Relaxed structures: Ti5Te

Hydrostatic pressure was applied to Ti5Te. The atoms and the lattice relaxed at each pressure.

Ti5Te (Cmmm), relaxed in SG4 (VASP):
{"group": "Cmmm", "cell": {"a": 4.03, "b": 12.991, "c": 3.918}, "sites": [["Te", "2c", 0, 0.5, 0.5], ["Ti", "2a", 0, 0, 0], ["Ti", "4i", 0, 0.3284, 0], ["Ti", "4j", 0, 0.1706, 0.5]]}

Ti5Te (Cmmm), relaxed in HSE06 (our DFT code):
{"group": "Cmmm", "cell": {"a": 3.999, "b": 13.105, "c": 4.015}, "sites": [["Te", "2c", 0, 0.5, 0.5], ["Ti", "2a", 0, 0, 0], ["Ti", "4i", 0, 0.3271, 0], ["Ti", "4j", 0, 0.1744, 0.5]]}

Ti5Te (Cmmm), at 4 GPa, relaxed in PBEsol (our DFT code) (doubtful):
{"group": "Cmmm", "cell": {"a": 3.981, "b": 12.867, "c": 3.881}, "sites": [["Te", "2c", 0, 0.5, 0.5], ["Ti", "2a", 0, 0, 0], ["Ti", "4i", 0, 0.3284, 0], ["Ti", "4j", 0, 0.1703, 0.5]]}

Ti5Te (Cmmm), at 4 GPa, relaxed in SG4 (VASP):
{"group": "Cmmm", "cell": {"a": 4.025, "b": 12.837, "c": 3.847}, "sites": [["Te", "2c", 0, 0.5, 0.5], ["Ti", "2a", 0, 0, 0], ["Ti", "4i", 0, 0.3284, 0], ["Ti", "4j", 0, 0.1697, 0.5]]}

Ti5Te (Cmmm), at 4 GPa, relaxed in r2SCAN (our DFT code):
{"group": "Cmmm", "cell": {"a": 3.989, "b": 13.029, "c": 3.952}, "sites": [["Te", "2c", 0, 0.5, 0.5], ["Ti", "2a", 0, 0, 0], ["Ti", "4i", 0, 0.3283, 0], ["Ti", "4j", 0, 0.1716, 0.5]]}

Ti5Te (Cmmm), at 4 GPa, relaxed in HSE06 (our DFT code):
{"group": "Cmmm", "cell": {"a": 3.963, "b": 12.972, "c": 3.969}, "sites": [["Te", "2c", 0, 0.5, 0.5], ["Ti", "2a", 0, 0, 0], ["Ti", "4i", 0, 0.3276, 0], ["Ti", "4j", 0, 0.1736, 0.5]]}

Ti5Te (Cmmm), at 8 GPa, relaxed in PBEsol (our DFT code):
{"group": "Cmmm", "cell": {"a": 4.262, "b": 12.567, "c": 3.597}, "sites": [["Te", "2c", 0, 0.5, 0.5], ["Ti", "2a", 0, 0, 0], ["Ti", "4i", 0, 0.3247, 0], ["Ti", "4j", 0, 0.1661, 0.5]]}

Ti5Te (Cmmm), at 8 GPa, relaxed in SG4 (VASP):
{"group": "Cmmm", "cell": {"a": 4.233, "b": 12.583, "c": 3.622}, "sites": [["Te", "2c", 0, 0.5, 0.5], ["Ti", "2a", 0, 0, 0], ["Ti", "4i", 0, 0.3254, 0], ["Ti", "4j", 0, 0.1661, 0.5]]}

Ti5Te (Cmmm), at 12 GPa, relaxed in PBEsol (our DFT code):
{"group": "Cmmm", "cell": {"a": 4.251, "b": 12.431, "c": 3.551}, "sites": [["Te", "2c", 0, 0.5, 0.5], ["Ti", "2a", 0, 0, 0], ["Ti", "4i", 0, 0.3242, 0], ["Ti", "4j", 0, 0.1649, 0.5]]}

Ti5Te (Cmmm), at 12 GPa, relaxed in SG4 (VASP):
{"group": "Cmmm", "cell": {"a": 4.226, "b": 12.452, "c": 3.572}, "sites": [["Te", "2c", 0, 0.5, 0.5], ["Ti", "2a", 0, 0, 0], ["Ti", "4i", 0, 0.325, 0], ["Ti", "4j", 0, 0.1653, 0.5]]}

Ti5Te (Cmmm), at 16 GPa, relaxed in PBEsol (our DFT code):
{"group": "Cmmm", "cell": {"a": 4.234, "b": 12.315, "c": 3.515}, "sites": [["Te", "2c", 0, 0.5, 0.5], ["Ti", "2a", 0, 0, 0], ["Ti", "4i", 0, 0.3238, 0], ["Ti", "4j", 0, 0.1641, 0.5]]}

Ti5Te (Cmmm), at 16 GPa, relaxed in SG4 (VASP):
{"group": "Cmmm", "cell": {"a": 4.213, "b": 12.341, "c": 3.53}, "sites": [["Te", "2c", 0, 0.5, 0.5], ["Ti", "2a", 0, 0, 0], ["Ti", "4i", 0, 0.3247, 0], ["Ti", "4j", 0, 0.1646, 0.5]]}
